Relaxed structures: InYAl2N4

One point defect at a time was put into strained InYAl2N4: Y vacancy; Y-on-In antisite; In interstitial. The perfect cell has 32 atoms. Its lattice was held, and the atoms relaxed.

A neutral Y vacancy in InYAl2N4 (P3m1), under +3% of biaxial strain in the (0001) plane (on the ordered crystal's own axes), 32-atom cell, spin-polarized, relaxed in PBEsol (VASP):
{"group": "P3m1", "cell": {"a": 6.943, "c": 10.606}, "sites": [["Al", "1a", 0, 0, 0.0118], ["Al", "1c", "2/3", "1/3", 0.7685], ["Al", "3d", 0.0061, 0.5031, 0.9821], ["Al", "3d", 0.1584, 0.3168, 0.7813], ["In", "1c", "2/3", "1/3", 0.2351], ["In", "3d", 0.172, 0.344, 0.2309], ["N", "1a", 0, 0, 0.2007], ["N", "1a", 0, 0, 0.8291], ["N", "1c", "2/3", "1/3", 0.0269], ["N", "1c", "2/3", "1/3", 0.591], ["N", "3d", 0.0003, 0.5002, 0.3097], ["N", "3d", 0.1619, 0.3237, 0.6041], ["N", "3d", 0.1765, 0.353, 0.0188], ["N", "3d", 0.5036, 0.0072, 0.8044], ["Y", "3d", 0.0021, 0.5011, 0.5274]]}

A neutral Y-on-In antisite in InYAl2N4 (P3m1), under +3% of biaxial strain in the (0001) plane (on the ordered crystal's own axes), 32-atom cell, relaxed in PBEsol (VASP):
{"group": "P3m1", "cell": {"a": 6.943, "c": 10.606}, "sites": [["Al", "1b", "1/3", "2/3", 0.7727], ["Al", "1c", "2/3", "1/3", 0.9863], ["Al", "3d", 0.165, 0.33, 0.9811], ["Al", "3d", 0.3349, 0.1674, 0.7678], ["In", "3d", 0.3298, 0.1649, 0.2364], ["N", "1b", "1/3", "2/3", 0.0152], ["N", "1b", "1/3", "2/3", 0.5954], ["N", "1c", "2/3", "1/3", 0.2997], ["N", "1c", "2/3", "1/3", 0.8098], ["N", "3d", 0.1648, 0.3296, 0.8052], ["N", "3d", 0.1652, 0.3304, 0.3087], ["N", "3d", 0.3319, 0.1659, 0.0266], ["N", "3d", 0.3376, 0.1688, 0.5931], ["Y", "1b", "1/3", "2/3", 0.2311], ["Y", "1c", "2/3", "1/3", 0.5169], ["Y", "3d", 0.1662, 0.3325, 0.5254]]}

A neutral In interstitial in InYAl2N4 (P3m1), under +3% of biaxial strain in the (0001) plane (on the ordered crystal's own axes), 32-atom cell, spin-polarized, relaxed in PBEsol (VASP):
33
Lattice="3.4716 6.013 0 3.4716 -6.013 0 0 0 -10.6063" pbc="T T T"
Al 1.803 -1.075 -10.558
Al 3.568 1.983 -10.558
Al 5.308 -1.06 -10.447
N 3.419 -3.978 -8.756
N 1.748 -1.296 -8.697
N 3.732 2.141 -8.697
N 5.285 -1.047 -8.575
In 1.944 0.882 -8.46
Al 3.483 -2.05 -8.381
Al 5.253 1.015 -8.381
Al 3.535 3.972 -8.234
Al 3.689 -4.134 -6.788
N 3.451 -2.27 -6.422
N 5.427 1.153 -6.422
N 3.474 4.007 -6.348
Y 1.705 -0.818 -5.913
Y 3.297 1.939 -5.913
Y 5.166 -0.978 -5.726
N 1.122 1.357 -5.145
Y 2.695 -3.56 -4.469
N 2.039 -1.303 -3.603
N 3.884 1.892 -3.603
N 5.388 -1.106 -3.417
In 1.859 0.931 -3.076
In 3.666 3.896 -2.712
N 3.547 -4.052 -2.263
In 3.702 -1.869 -2.319
In 5.206 0.735 -2.319
N 3.551 3.963 -0.474
Al 3.612 -4.09 -0.199
N 3.593 -1.971 -0.181
N 1.909 0.902 -0.196
N 5.239 0.881 -0.181
